Relaxed structures: ZrNbCN

Biaxial strain was applied to ZrNbCN in the (001) plane. Positive strain is tensile. Indices refer to the conventional cell of the ordered crystal (P4/mmm). The atoms and the rest of the lattice relaxed, so that the only stress is the imposed one.

ZrNbCN (P4/mmm), +1.2% biaxial strain in the (001) plane, relaxed in PBEsol (VASP):
{"group": "P4/mmm", "cell": {"a": 3.214, "c": 4.516}, "sites": [["C", "1d", 0.5, 0.5, 0.5], ["N", "1a", 0, 0, 0], ["Nb", "1b", 0, 0, 0.5], ["Zr", "1c", 0.5, 0.5, 0]]}

ZrNbCN (P4/mmm), +2.4% biaxial strain in the (001) plane, relaxed in PBEsol (VASP):
{"group": "P4/mmm", "cell": {"a": 3.252, "c": 4.499}, "sites": [["C", "1d", 0.5, 0.5, 0.5], ["N", "1a", 0, 0, 0], ["Nb", "1b", 0, 0, 0.5], ["Zr", "1c", 0.5, 0.5, 0]]}

ZrNbCN (P4/mmm), +3.6% biaxial strain in the (001) plane, relaxed in PBEsol (VASP):
{"group": "P4/mmm", "cell": {"a": 3.29, "c": 4.48}, "sites": [["C", "1d", 0.5, 0.5, 0.5], ["N", "1a", 0, 0, 0], ["Nb", "1b", 0, 0, 0.5], ["Zr", "1c", 0.5, 0.5, 0]]}

ZrNbCN (P4/mmm), +3.6% biaxial strain in the (001) plane, other dimensions held, relaxed in PBEsol (VASP):
{"group": "P4/mmm", "cell": {"a": 3.29, "c": 4.533}, "sites": [["C", "1d", 0.5, 0.5, 0.5], ["N", "1a", 0, 0, 0], ["Nb", "1b", 0, 0, 0.5], ["Zr", "1c", 0.5, 0.5, 0]]}
